Relaxed structures: InGaPAs

Films of InGaPAs with (010) faces were cut to different thicknesses. Each has the bulk's composition, and bare surfaces. Indices refer to the conventional cell of the ordered crystal (Cm). The in-plane lattice was held at the bulk's, and all atoms relaxed.

InGaPAs (Cm), relaxed in PBEsol:
{"group": "Cm", "cell": {"a": 13.441, "b": 4.066, "c": 7.09, "beta": 99.8}, "sites": [["As", "2a", 0.1906, 0.5, 0.5455], ["As", "2a", 0.4476, 0, 0.8323], ["Ga", "2a", 0.0057, 0, 0.0137], ["Ga", "2a", 0.2497, 0.5, 0.238], ["In", "2a", 0.2498, 0, 0.763], ["In", "2a", 0.4936, 0, 0.4873], ["P", "2a", 0.1848, 0, 0.0799], ["P", "2a", 0.4282, 0.5, 0.2903]]}

The (010) surface of InGaPAs (Cm), 4.1 Å film, relaxed in PBEsol:
16
Lattice="7.0901 0 0 -2.2881 13.2448 0 0 0 15.033" pbc="T T F"
As 1.25 0.926 6.017
As 1.543 10.709 6.055
P 6.003 4.418 6.48
P 3.871 7.614 6.509
In 1.117 13.098 7.013
Ga 3.477 9.804 7.212
In 0.976 3.196 7.264
Ga 5.717 6.525 7.435
Ga 4.573 13.148 7.598
Ga 4.621 3.182 7.821
In -0.168 9.818 7.769
In 2.261 6.476 8.02
P 5.015 0.992 8.524
P 4.859 11.04 8.553
As 2.687 4.086 8.978
As 0.105 7.548 9.016

The (010) surface of InGaPAs (Cm), 6.1 Å film, relaxed in PBEsol:
24
Lattice="7.0901 0 0 -2.2881 13.2448 0 0 0 17.066" pbc="T T F"
As 1.44 10.65 6.159
As 1.015 0.65 6.254
P 3.736 7.582 6.286
P 5.697 4.219 6.385
In 0.869 3.19 6.796
In 1.172 13.158 6.818
Ga 5.682 6.485 6.916
Ga 3.576 9.812 6.937
Ga 0.123 0.108 8.533
P 4.995 1.039 8.533
Ga 4.951 3.45 8.533
As 2.587 4.182 8.533
In 2.695 6.813 8.533
As 0.134 7.487 8.533
In 0.288 10.121 8.533
P 4.911 10.934 8.533
Ga 3.576 9.812 10.129
Ga 5.682 6.485 10.15
In 1.172 13.158 10.248
In 0.869 3.19 10.27
P 5.697 4.219 10.681
As 1.015 0.65 10.812
P 3.736 7.582 10.78
As 1.44 10.65 10.907

The (010) surface of InGaPAs (Cm), 8.1 Å film, relaxed in PBEsol:
32
Lattice="7.0901 0 0 -2.2881 13.2448 0 0 0 19.099" pbc="T T F"
As 1.41 10.65 6.112
As 1.016 0.656 6.209
P 3.746 7.582 6.289
P 5.745 4.218 6.393
In 0.878 3.157 6.927
In 1.109 13.112 6.93
Ga 5.647 6.454 7.036
Ga 3.477 9.774 7.039
In 0.109 10.039 8.338
Ga 0.028 0.033 8.382
In 2.6 6.769 8.418
Ga 4.935 3.398 8.455
P 4.955 1.012 8.552
As 2.601 4.158 8.584
As 0.058 7.432 8.647
P 4.792 10.892 8.612
As 1.202 0.81 10.452
P 5.936 4.269 10.487
P 3.811 7.634 10.547
As 1.457 10.781 10.515
Ga 3.791 10.02 10.644
In 3.744 0.146 10.681
Ga -1.116 6.655 10.717
In 1.253 3.416 10.761
Ga 4.621 3.151 12.06
Ga 4.503 13.076 12.063
In 2.253 6.49 12.169
In -0.266 9.779 12.172
P 4.601 10.841 12.706
P 4.89 0.96 12.81
As -0.128 7.278 12.89
As 2.555 4.028 12.987

The (010) surface of InGaPAs (Cm), 10.2 Å film, relaxed in PBEsol:
40
Lattice="7.0901 0 0 -2.2881 13.2448 0 0 0 21.1319" pbc="T T F"
As 1.404 10.632 6.13
As 0.983 0.603 6.263
P 3.702 7.57 6.291
P 5.673 4.186 6.428
In 0.814 3.12 6.873
In 1.104 13.097 6.911
Ga 5.605 6.437 6.995
Ga 3.479 9.764 7.033
In 0.14 10.038 8.394
Ga 0.033 0.023 8.473
P 4.957 1.011 8.516
Ga 4.893 3.392 8.523
As 2.564 4.152 8.477
In 2.587 6.764 8.451
As 0.049 7.426 8.564
P 4.815 10.882 8.594
In 3.716 0.135 10.566
As 1.143 0.759 10.566
In 1.163 3.394 10.566
P 5.838 4.241 10.566
Ga 5.937 6.631 10.566
P 3.779 7.614 10.566
Ga 3.808 9.993 10.566
As 1.464 10.757 10.566
P 4.815 10.882 12.538
P 4.957 1.011 12.616
Ga 4.893 3.392 12.609
As 0.049 7.426 12.568
Ga 0.033 0.023 12.659
As 2.564 4.152 12.655
In 2.587 6.764 12.681
In 0.14 10.038 12.738
Ga 5.605 6.437 14.137
Ga 3.479 9.764 14.099
In 1.104 13.097 14.22
In 0.814 3.12 14.259
P 5.673 4.186 14.704
P 3.702 7.57 14.841
As 0.983 0.603 14.869
As 1.404 10.632 15.002
